Relaxed structures: WVO4

In WVO4, one O atom in 16 (next to 3 V) was replaced by N or F. All runs used one cell of 24 atoms, in which the atoms and the lattice relaxed.

WVO4 (P-6m2), spin-polarized, relaxed in r2SCAN+rVV10 (VASP) (doubtful):
{"group": "P-6m2", "cell": {"a": 2.784, "c": 9.693}, "sites": [["O", "2g", 0, 0, 0.3724], ["O", "2h", "1/3", "2/3", 0.1156], ["V", "1a", 0, 0, 0], ["W", "1d", "1/3", "2/3", 0.5]]}

N substituting for O (next to 3 V) in WVO4 (P-6m2), 1 in 16, spin-polarized, relaxed in PBE+D3(BJ) (VASP):
{"group": "P3m1", "cell": {"a": 5.599, "c": 9.766}, "sites": [["N", "1a", 0, 0, 0.8937], ["O", "1a", 0, 0, 0.1204], ["O", "1b", "1/3", "2/3", 0.3728], ["O", "1b", "1/3", "2/3", 0.627], ["O", "3d", 0.0011, 0.5005, 0.8838], ["O", "3d", 0.0058, 0.5029, 0.1147], ["O", "3d", 0.3329, 0.1664, 0.6269], ["O", "3d", 0.3337, 0.1669, 0.3726], ["V", "1b", "1/3", "2/3", 0.0017], ["V", "3d", 0.3335, 0.1667, 0.9971], ["W", "1a", 0, 0, 0.4994], ["W", "3d", 0, 0.5, 0.4998]]}

F substituting for O (next to 3 V) in WVO4 (P-6m2), 1 in 16, spin-polarized, relaxed in PBE+D3(BJ) (VASP) (doubtful):
{"group": "P3m1", "cell": {"a": 5.591, "c": 9.827}, "sites": [["F", "1a", 0, 0, 0.8694], ["O", "1a", 0, 0, 0.102], ["O", "1b", "1/3", "2/3", 0.3731], ["O", "1b", "1/3", "2/3", 0.6265], ["O", "3d", 0.333, 0.1665, 0.3731], ["O", "3d", 0.3334, 0.1667, 0.6264], ["O", "3d", 0.5005, 0.0011, 0.8882], ["O", "3d", 0.5017, 0.0033, 0.1187], ["V", "1b", "1/3", "2/3", 0.0053], ["V", "3d", 0.3454, 0.1727, 0.0018], ["W", "1a", 0, 0, 0.4998], ["W", "3d", 0, 0.5, 0.4997]]}

F substituting for O (next to 3 V) in WVO4 (P-6m2), 1 in 16, spin-polarized, relaxed in r2SCAN+rVV10 (VASP) (doubtful):
{"group": "P3m1", "cell": {"a": 5.572, "c": 9.735}, "sites": [["F", "1a", 0, 0, 0.8697], ["O", "1a", 0, 0, 0.1026], ["O", "1b", "1/3", "2/3", 0.3727], ["O", "1b", "1/3", "2/3", 0.6271], ["O", "3d", 0.333, 0.1665, 0.3727], ["O", "3d", 0.3334, 0.1667, 0.6271], ["O", "3d", 0.5003, 0.0006, 0.8872], ["O", "3d", 0.5014, 0.0027, 0.1193], ["V", "1b", "1/3", "2/3", 0.0058], ["V", "3d", 0.348, 0.174, 0.0014], ["W", "1a", 0, 0, 0.4998], ["W", "3d", 0, 0.5, 0.4998]]}
